Relaxed structures: SnGeSi2O8

Hydrostatic pressure was applied to SnGeSi2O8. The atoms and the lattice relaxed at each pressure.

SnGeSi2O8 (P3), at 2 GPa, relaxed in r2SCAN (VASP):
{"group": "P3", "cell": {"a": 5.101, "c": 9.18}, "sites": [["Ge", "1c", "2/3", "1/3", 0.0769], ["O", "1a", 0, 0, 0.7264], ["O", "1c", "2/3", "1/3", 0.2634], ["O", "3d", 0.3333, 0.2425, 0.4946], ["O", "3d", 0.3577, 0.0065, 0.0088], ["Si", "1a", 0, 0, 0.5523], ["Si", "1c", "2/3", "1/3", 0.4375], ["Sn", "1a", 0, 0, 0.9334]]}

SnGeSi2O8 (P3), at 2 GPa, relaxed in PBEsol (Quantum ESPRESSO):
{"group": "P3", "cell": {"a": 5.09, "c": 9.195}, "sites": [["Ge", "1c", "2/3", "1/3", 0.0762], ["O", "1a", 0, 0, 0.7271], ["O", "1c", "2/3", "1/3", 0.2629], ["O", "3d", 0.3332, 0.2507, 0.4947], ["O", "3d", 0.3579, 0.0019, 0.0085], ["Si", "1a", 0, 0, 0.5527], ["Si", "1c", "2/3", "1/3", 0.4375], ["Sn", "1a", 0, 0, 0.9341]]}

SnGeSi2O8 (P3), at 2 GPa, relaxed in PBE (VASP):
{"group": "P3", "cell": {"a": 5.16, "c": 9.265}, "sites": [["Ge", "1c", "2/3", "1/3", 0.076], ["O", "1a", 0, 0, 0.7266], ["O", "1c", "2/3", "1/3", 0.2646], ["O", "3d", 0.3333, 0.2391, 0.4954], ["O", "3d", 0.3555, 0.0012, 0.0075], ["Si", "1a", 0, 0, 0.5528], ["Si", "1c", "2/3", "1/3", 0.4385], ["Sn", "1a", 0, 0, 0.933]]}

SnGeSi2O8 (P3), at 4 GPa, relaxed in r2SCAN (VASP):
{"group": "P3", "cell": {"a": 5.005, "c": 9.164}, "sites": [["Ge", "1c", "2/3", "1/3", 0.0778], ["O", "1a", 0, 0, 0.726], ["O", "1c", "2/3", "1/3", 0.2638], ["O", "3d", 0.0025, 0.3608, 0.0088], ["O", "3d", 0.3333, 0.2624, 0.4946], ["Si", "1a", 0, 0, 0.5522], ["Si", "1c", "2/3", "1/3", 0.4375], ["Sn", "1a", 0, 0, 0.9324]]}

SnGeSi2O8 (P3), at 4 GPa, relaxed in PBEsol (Quantum ESPRESSO):
{"group": "P3", "cell": {"a": 4.991, "c": 9.178}, "sites": [["Ge", "1c", "2/3", "1/3", 0.0771], ["O", "1a", 0, 0, 0.7266], ["O", "1c", "2/3", "1/3", 0.2634], ["O", "3d", 0.0071, 0.3657, 0.0085], ["O", "3d", 0.3333, 0.2699, 0.4947], ["Si", "1a", 0, 0, 0.5525], ["Si", "1c", "2/3", "1/3", 0.4377], ["Sn", "1a", 0, 0, 0.933]]}

SnGeSi2O8 (P3), at 4 GPa, relaxed in PBE (VASP):
{"group": "P3", "cell": {"a": 5.062, "c": 9.243}, "sites": [["Ge", "1c", "2/3", "1/3", 0.0767], ["O", "1a", 0, 0, 0.7262], ["O", "1c", "2/3", "1/3", 0.2651], ["O", "3d", 0.0078, 0.3639, 0.0075], ["O", "3d", 0.3333, 0.2599, 0.4954], ["Si", "1a", 0, 0, 0.5527], ["Si", "1c", "2/3", "1/3", 0.4386], ["Sn", "1a", 0, 0, 0.9321]]}

SnGeSi2O8 (P3), at 6 GPa, relaxed in r2SCAN (VASP):
{"group": "P3", "cell": {"a": 4.93, "c": 9.147}, "sites": [["Ge", "1c", "2/3", "1/3", 0.0785], ["O", "1a", 0, 0, 0.7255], ["O", "1c", "2/3", "1/3", 0.2642], ["O", "3d", 0.0088, 0.3677, 0.0089], ["O", "3d", 0.3333, 0.276, 0.4946], ["Si", "1a", 0, 0, 0.5521], ["Si", "1c", "2/3", "1/3", 0.4377], ["Sn", "1a", 0, 0, 0.9316]]}

SnGeSi2O8 (P3), at 6 GPa, relaxed in PBEsol (Quantum ESPRESSO):
{"group": "P3", "cell": {"a": 4.916, "c": 9.158}, "sites": [["Ge", "1c", "2/3", "1/3", 0.0779], ["O", "1a", 0, 0, 0.7261], ["O", "1c", "2/3", "1/3", 0.2639], ["O", "3d", 0.0133, 0.3725, 0.0085], ["O", "3d", 0.3333, 0.283, 0.4947], ["Si", "1a", 0, 0, 0.5523], ["Si", "1c", "2/3", "1/3", 0.4379], ["Sn", "1a", 0, 0, 0.9322]]}

SnGeSi2O8 (P3), at 6 GPa, relaxed in PBE (VASP):
{"group": "P3", "cell": {"a": 4.983, "c": 9.222}, "sites": [["Ge", "1c", "2/3", "1/3", 0.0775], ["O", "1a", 0, 0, 0.7258], ["O", "1c", "2/3", "1/3", 0.2655], ["O", "3d", 0.0143, 0.371, 0.0074], ["O", "3d", 0.3333, 0.2745, 0.4954], ["Si", "1a", 0, 0, 0.5525], ["Si", "1c", "2/3", "1/3", 0.4389], ["Sn", "1a", 0, 0, 0.9312]]}

SnGeSi2O8 (P3), at 8 GPa, relaxed in r2SCAN (VASP):
{"group": "P3", "cell": {"a": 4.87, "c": 9.126}, "sites": [["Ge", "1c", "2/3", "1/3", 0.0791], ["O", "1a", 0, 0, 0.7252], ["O", "1c", "2/3", "1/3", 0.2645], ["O", "3d", 0.0136, 0.3729, 0.0089], ["O", "3d", 0.3333, 0.286, 0.4946], ["Si", "1a", 0, 0, 0.5519], ["Si", "1c", "2/3", "1/3", 0.4379], ["Sn", "1a", 0, 0, 0.931]]}

SnGeSi2O8 (P3), at 8 GPa, relaxed in PBEsol (Quantum ESPRESSO):
{"group": "P3", "cell": {"a": 4.856, "c": 9.136}, "sites": [["Ge", "1c", "2/3", "1/3", 0.0786], ["O", "1a", 0, 0, 0.7257], ["O", "1c", "2/3", "1/3", 0.2643], ["O", "3d", 0.018, 0.3776, 0.0085], ["O", "3d", 0.3333, 0.2929, 0.4947], ["Si", "1a", 0, 0, 0.552], ["Si", "1c", "2/3", "1/3", 0.4382], ["Sn", "1a", 0, 0, 0.9314]]}

SnGeSi2O8 (P3), at 8 GPa, relaxed in PBE (VASP):
{"group": "P3", "cell": {"a": 4.919, "c": 9.2}, "sites": [["Ge", "1c", "2/3", "1/3", 0.0782], ["O", "1a", 0, 0, 0.7254], ["O", "1c", "2/3", "1/3", 0.266], ["O", "3d", 0.0192, 0.3762, 0.0074], ["O", "3d", 0.3333, 0.2854, 0.4955], ["Si", "1a", 0, 0, 0.5522], ["Si", "1c", "2/3", "1/3", 0.4392], ["Sn", "1a", 0, 0, 0.9305]]}
